LaFe2Ga2 (I4/mmm)

This crystal was built from LaMn2Si2 (I4/mmm) by replacing Mn by Fe, then replacing Si by Ga.

How was it computed?
r2SCAN: meta-GGA DFT (our DFT code), gave the structure
HSE06: hybrid DFT (our DFT code), relaxed for itself
PBEsol: plane-wave DFT (our DFT code), relaxed for itself

Computing times, on virtual CPUs of a shared AMD EPYC server
Method | k-points | One run
r2SCAN (our DFT code) | 9×9×9 | 87 s on 1 CPU
PBEsol (our DFT code) | 9×9×9 | 43 s on 1 CPU
TPSS (VASP) | 9×9×9 | not given
HSE06 (our DFT code) | 7×7×7 | 45 s on 8 CPUs
HSE12s (our DFT code) | 7×7×7 | 54 s on 8 CPUs
PBEsol+DMFT (w2dynamics) | 10×10×10 | not given
One run is the wall time to compute the 5-atom cell from scratch, at fixed geometry with those k-points, plus any analysis of its bands, orbitals and charges, which differs between methods. DMFT's k-points and times are for primitive cells, which can have fewer atoms, and one run covers its bands and all the iterations of its loop.

r2SCAN tends to overstate a metal's moments. HSE06 tends to make a metal's bands too wide and its moments too large, so a GGA is often nearer to measurement. The density of states is a broadened average over interpolated bands, and can be 20% or more from the value at the Fermi level itself. Bulk LaFe2Ga2 was computed with parallel spins. At its relaxed geometry under PBEsol, the lower of two antiparallel starts ends within 15 meV per magnetic atom, so the true order is left open. That test may not hold for r2SCAN, which finds much larger moments.

Where are the atoms?
The crystal is tetragonal (I4/mmm). Its primitive cell in POSCAR format:
LaFe2Ga2
1.0
-4.0299 0 0
0 4.0299 0
2.0149 -2.0149 -5.7477
Ga Fe La
2 2 1
Direct
0.6221 0.6221 0.2442
0.3779 0.3779 0.7558
0.75 0.25 0.5
0.25 0.75 0.5
0 0 0

What does the calculation predict?
Property | r2SCAN | HSE06 | PBEsol
Formation energy (eV/atom) | −0.238 | −0.264 | −0.245
Spin moment per atom (μB) | 0.96 | 1.11 | 0.67
Volume per atom (Å³) | 18.67 | 19.44 | 17.28
Density of states at E_F (states/eV per atom) | 0.78 | 0.59 | 0.66
Highest phonon at Γ (cm⁻¹) | 240 | n/a | 258

It has no band gap in r2SCAN, and the states at the Fermi level are mainly Fe d, La d and Ga p. It has none in HSE06 or HSE12s either. Dynamical mean-field theory (PBEsol+DMFT in w2dynamics; U = 6.6 eV and J = 0.82 eV on Fe d; no 4f states) describes the paramagnet at 600 K. Such results depend on U and J. The paramagnet is a metal whose quasiparticles are damped, so its mass enhancement is rough. It has a mass enhancement of 4.9 and unscreened d moments of up to 2.0 μB.

What is known of its stability?
At 0 K, r2SCAN finds no imaginary vibration at the zone centre, though PBEsol finds almost no stiffness against one strain.